Relaxed structures: ZnGeAs2

Films of ZnGeAs2 with (11-20) faces were cut to different thicknesses. Each has the bulk's composition, and bare surfaces. The in-plane lattice was held at the bulk's, and all atoms relaxed.

The (11-20) surface of ZnGeAs2 (R3m), 4.0 Å film, relaxed in PBEsol (GPAW):
8
Lattice="6.8793 0.0001 0 -2.3413 6.545 0 0 0 15.0066" pbc="T T F"
As 0.979 4.259 6.082
As 5.54 0.919 6.494
Ge -0.879 3.232 7.105
Zn 1.131 6.316 7.333
Zn 2.302 3.044 7.674
Ge -2.05 6.504 7.901
As 4.37 4.192 8.513
As 2.15 0.987 8.924

The (11-20) surface of ZnGeAs2 (R3m), 6.0 Å film, relaxed in PBEsol (GPAW):
12
Lattice="6.8793 0.0001 0 -2.3413 6.545 0 0 0 17.0133" pbc="T T F"
As 1.124 4.076 6.18
As 5.749 0.823 6.383
Zn 1.219 6.361 6.949
Ge -0.875 3.146 7.033
Ge 6.813 0.172 8.507
As 2.211 1.021 8.507
Zn 1.799 3.437 8.507
As 4.276 4.192 8.507
Ge -0.875 3.146 9.98
Zn 1.219 6.361 10.065
As 5.749 0.823 10.63
As 1.124 4.076 10.833

The (11-20) surface of ZnGeAs2 (R3m), 8.0 Å film, relaxed in PBEsol (GPAW):
16
Lattice="6.8793 0.0001 0 -2.3413 6.545 0 0 0 19.0199" pbc="T T F"
As 1.116 4.094 6.041
As 5.748 0.806 6.473
Ge -0.833 3.176 6.948
Zn 1.219 6.297 7.03
Zn 1.945 3.342 8.288
Ge 0.031 0.102 8.506
As 4.381 4.129 8.488
As 2.277 0.963 8.62
As 1.106 4.235 10.4
As 5.552 0.856 10.532
Ge -1.14 3.374 10.514
Zn 3.115 0.07 10.732
Zn 2.389 3.024 11.99
Ge -2.003 6.448 12.072
As 4.577 4.078 12.547
As 2.286 0.822 12.979
